Crystal record: Cd2Ge2N3I3 (R3)

This crystal was modelled from Cd2Ge2N3Cl3 (R3; itself made from Al2O3 by substitution) by replacing Cl by I.

Structure relaxed by r2SCAN in the program VASP. Relaxed separately: PBEsol (Quantum ESPRESSO) and the machine-learned potential SevenNet-0.

Computing times, on virtual CPUs of a shared Intel Xeon server
Method | k-points | One run
r2SCAN (VASP) | 7×7×7 | not given
r2SCAN (GPAW) | 7×7×7 | 26 min on 8 CPUs
PBEsol (Quantum ESPRESSO) | 7×7×7 | not given
HSE06 (VASP) | 4×4×4 | not given
SevenNet-0 | n/a | under 1 s on 1 CPU
One run is the wall time to compute the 10-atom cell from scratch, at fixed geometry with those k-points, plus any analysis of its bands, orbitals and charges, which differs between methods.

The cell's proportions changed by 34% as it relaxed. A machine-learned potential finds that this structure, once disturbed, distorts and gains at least 243 meV per atom. The formation energy's elemental references include the I2 molecule. The density of states is a broadened average over interpolated bands, and can be 20% or more from the value at the Fermi level itself.

Trigonal, R3 (No. 146, hexagonal axes), with a = 5.768 Å, c = 25.602 Å
N 9b (0.3434, 0.2826, 0.0855)
I 9b (0.0140, 0.3341, 0.2377)
Ge 3a (0, 0, 0.7081), 3a (0, 0, 0.0847)
Cd 3a (0, 0, 0.8184), 3a (0, 0, 0.4193)

Formation energy (eV/atom): r2SCAN gives 0.151, PBEsol gives 0.105, SevenNet-0 gives 0.127
Volume per atom (Å³): r2SCAN gives 24.59, PBEsol gives 23.32, SevenNet-0 gives 26.13
Density of states at E_F (states/eV per atom): r2SCAN gives 0.22, PBEsol gives 0.23

It has no band gap in r2SCAN, and the states at the Fermi level are mainly I p.

At 0 K, SevenNet-0 finds it unstable, with imaginary vibration at the zone centre (down to 44i cm⁻¹). In r2SCAN it is unstable against its elements.